Tetragonal Ti5W2 from first principles

Ti5W2 was modelled from Nb5W2 (I4/mmm) by replacing Nb by Ti.

How was it computed?
We optimised the atoms and lattice with plane-wave r2SCAN in VASP, keeping the symmetry. For comparison we relaxed it with PBEsol (VASP) and the machine-learned potential PET-OMat-S.

Computing times, on virtual CPUs of a shared Intel Xeon server
Method | k-points | One run
r2SCAN (VASP) | 12×12×12 | 3.4 min on 6 CPUs
PBEsol (VASP) | 12×12×12 | 94 s on 6 CPUs
PET-OMat-S | n/a | under 1 s on 1 CPU
One run is the wall time to compute the 7-atom cell from scratch, at fixed geometry with those k-points, plus any analysis of its bands, orbitals and charges, which differs between methods.

A machine-learned potential finds that this structure, once disturbed, distorts and gains at least 15 meV per atom. The density of states is a broadened average over interpolated bands, and can be 20% or more from the value at the Fermi level itself.

What does the calculation predict?
Method | Formation energy (eV/atom) | Volume per atom (Å³) | Bulk modulus (GPa) | Density of states at E_F (states/eV per atom)
r2SCAN | 0.056 | 16.91 | n/a | 1.53
PBEsol | 0.041 | 16.30 | n/a | 1.73
PET-OMat-S | 0.042 | 16.92 | 121 | n/a

It has no band gap in r2SCAN, and the states at the Fermi level are mainly Ti d.

What is known of its stability?
At 0 K, PET-OMat-S finds it unstable, with imaginary vibration in a supercell of 28 atoms (down to 93i cm⁻¹). In r2SCAN it is unstable against its elements.

Where are the atoms?
data_Ti5W2
_symmetry_space_group_name_H-M 'I4/mmm'
_symmetry_Int_Tables_number 139
_cell_length_a 3.125
_cell_length_b 3.125
_cell_length_c 24.243
_cell_angle_alpha 90
_cell_angle_beta 90
_cell_angle_gamma 90
loop_
_atom_site_label
_atom_site_fract_x
_atom_site_fract_y
_atom_site_fract_z
Ti1 0 0 0
Ti2 0 0 0.151
Ti3 0 0 0.4249
W1 0 0 0.2816